Relaxed structures: Ga3SiCN3

In Ga3SiCN3, one N atom in 12 (site 3 of 3) was replaced by O or S. All runs used one cell of 32 atoms, in which the atoms and the lattice relaxed.

Ga3SiCN3 (Pm), relaxed in r2SCAN+rVV10:
{"group": "Pm", "cell": {"a": 5.133, "b": 3.139, "c": 5.446, "beta": 90.33}, "sites": [["C", "1a", 0.1172, 0, 0.3495], ["Ga", "1a", 0.5043, 0, 0.3326], ["Ga", "1a", 0.9999, 0, 0.9999], ["Ga", "1b", 0.4998, 0.5, 0.8253], ["N", "1a", 0.6195, 0, 0.9938], ["N", "1b", 0.116, 0.5, 0.8093], ["N", "1b", 0.6552, 0.5, 0.4993], ["Si", "1b", 0.0028, 0.5, 0.4991]]}

O substituting for N (site 3 of 3) in Ga3SiCN3 (Pm), 1 in 12, relaxed in r2SCAN:
32
Lattice="-5.1683 0 -5.4629 5.2256 0 -5.4569 5.1969 -6.2926 0.003" pbc="T T T"
Ga 2.673 -3.135 -9.122
C 5.861 -6.28 -8.982
N 3.425 -4.719 -8.222
Si 5.202 -4.719 -8.22
Si 0.059 -1.568 -8.19
N 3.464 -1.573 -8.193
N 0.657 -4.719 -6.509
O 5.55 -4.719 -6.517
N 0.65 -1.559 -6.504
Ga 2.643 -4.719 -6.417
Ga 7.922 -4.719 -6.415
Ga -2.564 -1.592 -6.422
Ga 2.633 -1.554 -6.419
N -1.893 -3.127 -5.487
Ga 0.059 -3.143 -5.453
N 3.222 -3.133 -5.486
Ga -5.138 -0.004 -5.456
N -1.975 -0.013 -5.489
N 3.304 -0.02 -5.484
Ga 5.166 -3.083 -5.419
Ga -0.031 -0.063 -5.422
Ga 2.645 -0.012 -3.662
Ga 2.638 -6.283 -3.62
Ga 2.638 -3.156 -3.62
C 5.847 -3.134 -3.551
C 0.65 -0.012 -3.554
C 0.636 -3.159 -3.525
N 3.484 -4.719 -2.777
Si 5.26 -4.719 -2.747
Si 0.03 -1.578 -2.731
N 3.435 -1.574 -2.733
N 0.621 -1.587 -1.044

O substituting for N (site 3 of 3) in Ga3SiCN3 (Pm), 1 in 12, relaxed in PBEsol:
32
Lattice="-5.1448 0 -5.4657 5.2119 0 -5.4692 5.1783 -6.2997 -0.0018" pbc="T T T"
Ga 2.668 -3.143 -9.126
C 5.847 -6.295 -9.016
Si 5.217 -4.725 -8.256
N 3.436 -4.725 -8.22
Si 0.065 -1.57 -8.204
N 3.449 -1.575 -8.211
O 5.712 -4.725 -6.555
N 0.65 -4.725 -6.509
N 0.646 -1.563 -6.509
Ga 2.632 -4.725 -6.426
Ga 7.875 -4.725 -6.429
Ga -2.555 -1.586 -6.43
Ga 2.623 -1.564 -6.432
N -1.913 -3.139 -5.495
Ga 0.046 -3.144 -5.465
N 3.227 -3.142 -5.499
Ga -5.132 -0.006 -5.463
N -1.952 -0.008 -5.498
N 3.266 -0.011 -5.497
Ga 5.167 -3.089 -5.423
Ga -0.011 -0.061 -5.421
Ga 2.635 -0.007 -3.659
Ga 2.629 -6.297 -3.639
Ga 2.629 -3.153 -3.639
C 0.635 -3.155 -3.547
C 5.824 -3.142 -3.547
C 0.646 -0.008 -3.546
N 3.44 -4.725 -2.766
Si 5.23 -4.725 -2.747
Si 0.031 -1.58 -2.736
N 3.415 -1.575 -2.743
N 0.612 -1.587 -1.042

O substituting for N (site 3 of 3) in Ga3SiCN3 (Pm), 1 in 12, relaxed in r2SCAN+rVV10:
32
Lattice="-5.1557 0 -5.4523 5.2144 0 -5.4478 5.1851 -6.2811 0.0023" pbc="T T T"
Ga 2.668 -3.13 -9.105
C 5.85 -6.269 -8.969
N 3.42 -4.711 -8.205
Si 5.195 -4.711 -8.208
Si 0.06 -1.566 -8.176
N 3.455 -1.57 -8.179
N 0.655 -4.711 -6.495
O 5.561 -4.711 -6.507
N 0.649 -1.557 -6.491
Ga 2.636 -4.711 -6.406
Ga 7.896 -4.711 -6.404
Ga -2.559 -1.588 -6.411
Ga 2.626 -1.552 -6.408
N -1.892 -3.123 -5.477
N 3.218 -3.129 -5.477
N -1.967 -0.012 -5.479
N 3.294 -0.018 -5.475
Ga 0.058 -3.137 -5.444
Ga 5.158 -3.077 -5.409
Ga -0.027 -0.063 -5.411
Ga -5.127 -0.004 -5.446
Ga 2.639 -0.011 -3.654
Ga 2.633 -6.273 -3.616
Ga 2.633 -3.149 -3.616
C 0.635 -3.153 -3.521
C 5.834 -3.129 -3.544
C 0.649 -0.012 -3.546
N 3.471 -4.711 -2.77
Si 5.247 -4.711 -2.742
Si 0.031 -1.575 -2.726
N 3.426 -1.571 -2.729
N 0.62 -1.584 -1.041

S substituting for N (site 3 of 3) in Ga3SiCN3 (Pm), 1 in 12, relaxed in r2SCAN:
32
Lattice="-5.1902 0 -5.5627 5.2441 0 -5.5534 5.2171 -6.3451 0.0047" pbc="T T T"
Ga 2.661 -3.146 -9.289
C 0.665 -0.032 -9.205
Si 5.168 -4.759 -8.675
N 3.42 -4.759 -8.417
Si 0.048 -1.574 -8.316
N 3.463 -1.593 -8.326
N 0.65 -4.759 -6.649
S 5.858 -4.759 -6.563
N 0.628 -1.601 -6.621
Ga 2.672 -4.759 -6.541
Ga 8.143 -4.759 -6.5
Ga -2.6 -1.593 -6.544
Ga 2.617 -1.579 -6.54
Ga 0.049 -6.333 -5.566
Ga 0.049 -3.185 -5.566
N -1.921 -3.134 -5.585
N 3.216 -3.15 -5.565
N -2.002 -0.023 -5.57
N 3.296 -0.039 -5.581
Ga 5.133 -2.939 -5.396
Ga -0.084 -0.233 -5.4
Ga 2.64 -3.171 -3.685
Ga -2.577 -0.002 -3.689
Ga 2.634 -0.027 -3.731
C 0.638 -3.141 -3.646
C 5.852 -3.143 -3.568
C 0.635 -0.03 -3.572
N 3.478 -4.759 -2.801
Si 5.281 -4.759 -2.797
Si 0.021 -1.599 -2.758
N 3.436 -1.58 -2.768
N 0.601 -1.572 -1.063

S substituting for N (site 3 of 3) in Ga3SiCN3 (Pm), 1 in 12, relaxed in PBEsol:
32
Lattice="-5.1925 0 -5.5534 5.2489 0 -5.5463 5.2207 -6.3485 0.0035" pbc="T T T"
Ga 2.663 -3.147 -9.276
C 0.667 -0.029 -9.193
Si 5.178 -4.761 -8.644
N 3.422 -4.761 -8.406
Si 0.048 -1.573 -8.307
N 3.463 -1.591 -8.32
N 0.65 -4.761 -6.631
N 0.632 -1.597 -6.61
Ga 2.673 -4.761 -6.533
S 5.871 -4.761 -6.549
Ga 8.159 -4.761 -6.493
Ga -2.602 -1.597 -6.535
Ga 2.619 -1.577 -6.532
Ga 0.054 -6.343 -5.562
Ga 0.054 -3.18 -5.562
N 3.217 -3.152 -5.561
N -1.916 -3.135 -5.574
N -2.003 -0.022 -5.564
N 3.305 -0.04 -5.571
Ga 5.134 -2.939 -5.386
Ga -0.087 -0.235 -5.389
Ga 2.639 -3.174 -3.681
Ga -2.582 0 -3.685
Ga 2.634 -0.028 -3.726
C 0.639 -3.145 -3.643
C 5.86 -3.144 -3.562
C 0.639 -0.03 -3.565
N 3.479 -4.761 -2.805
Si 5.287 -4.761 -2.795
Si 0.02 -1.601 -2.757
N 3.435 -1.584 -2.77
N 0.604 -1.577 -1.06

S substituting for N (site 3 of 3) in Ga3SiCN3 (Pm), 1 in 12, relaxed in r2SCAN+rVV10:
32
Lattice="-5.1792 0 -5.5502 5.2333 0 -5.5412 5.2063 -6.3317 0.0045" pbc="T T T"
Ga 2.654 -3.139 -9.269
C 0.668 -0.035 -9.184
Si 5.155 -4.749 -8.668
N 3.41 -4.749 -8.399
Si 0.048 -1.57 -8.296
N 3.456 -1.591 -8.307
N 0.654 -4.749 -6.633
S 5.845 -4.749 -6.554
N 0.627 -1.6 -6.605
Ga 2.668 -4.749 -6.527
Ga 8.123 -4.749 -6.483
Ga -2.597 -1.588 -6.529
Ga 2.609 -1.578 -6.525
Ga 0.049 -6.316 -5.551
Ga 0.049 -3.182 -5.551
N -1.918 -3.124 -5.573
N 3.21 -3.144 -5.552
N -1.997 -0.022 -5.556
N 3.289 -0.041 -5.569
Ga 5.125 -2.934 -5.385
Ga -0.081 -0.232 -5.39
Ga 2.636 -3.164 -3.675
Ga -2.57 -0.002 -3.679
Ga 2.627 -0.027 -3.723
C 0.641 -3.131 -3.638
C 5.84 -3.136 -3.561
C 0.633 -0.03 -3.565
N 3.47 -4.749 -2.793
Si 5.271 -4.749 -2.791
Si 0.021 -1.596 -2.751
N 3.428 -1.575 -2.761
N 0.6 -1.566 -1.059
